Crystal record: AcMnTeO6 (P-31c)

AcMnTeO6 was built from AcCoTeO6 (P312) by replacing Co by Mn, then rearranging the Mn and Te atoms into a pattern of space group P-31c.

The geometry is from r2SCAN (VASP, 520 eV cutoff) under symmetry constraints. Values from PBEsol (VASP), the machine-learned potential SevenNet-0 and BEEF-vdW (VASP) follow a separate relaxation.

Computing times, on virtual CPUs of a shared Intel Xeon server
Method | k-points | One run
r2SCAN (VASP) | 7×7×3 | 4.3 min on 16 CPUs
PBEsol (VASP) | 7×7×3 | 3.7 min on 12 CPUs
BEEF-vdW (VASP) | 7×7×3 | 3.1 min on 16 CPUs
LAK (VASP) | 7×7×3 | 30 min on 8 CPUs
HSE06 (VASP) | 4×4×2 | 61 min on 16 CPUs
HSE03 (VASP) | 4×4×2 | 62 min on 16 CPUs
SevenNet-0 | n/a | under 1 s on 1 CPU
One run is the wall time to compute the 18-atom cell from scratch, at fixed geometry with those k-points, plus any analysis of its bands, orbitals and charges, which differs between methods.

A machine-learned potential finds that this structure, once disturbed, distorts and gains at least 18 meV per atom. r2SCAN often misses the gap of magnetic compounds like this one. The formation energy's elemental references include antiferromagnetic fcc Mn. BEEF-vdW is a GGA with nonlocal correlation for dispersion forces, fitted with surface chemistry in mind. The density of states is a broadened average over interpolated bands, and can be 20% or more from the value at the Fermi level itself. The spins were started parallel, and another order may lie lower. A review of the runs doubts the density of states, as the average over energy may be far from the value at the Fermi level itself, and can even change the other way.

Formation energy (eV/atom): r2SCAN gives −2.279, PBEsol gives −2.053, BEEF-vdW gives −2.042
Spin moment per atom (μB): r2SCAN gives 0.44, PBEsol gives 0.44, BEEF-vdW gives 0.44
Volume per atom (Å³): r2SCAN gives 14.15, PBEsol gives 14.01, SevenNet-0 gives 14.90, BEEF-vdW gives 14.63
Density of states within 0.4 eV of E_F (states/eV per atom): r2SCAN gives 0.27, PBEsol gives 0.33, BEEF-vdW gives 0.28

It has no band gap in r2SCAN, and the states at the Fermi level are mainly Mn d and O p.

At 0 K, SevenNet-0 finds it unstable, with imaginary vibration at the zone centre (down to 207i cm⁻¹).

Trigonal, P-31c (No. 163), with a = 5.237 Å, c = 10.727 Å
O 12i (0.3851, 0.0130, 0.1478)
Mn 2c (1/3, 2/3, 1/4)
Te 2d (2/3, 1/3, 1/4)
Ac 2b (0, 0, 0)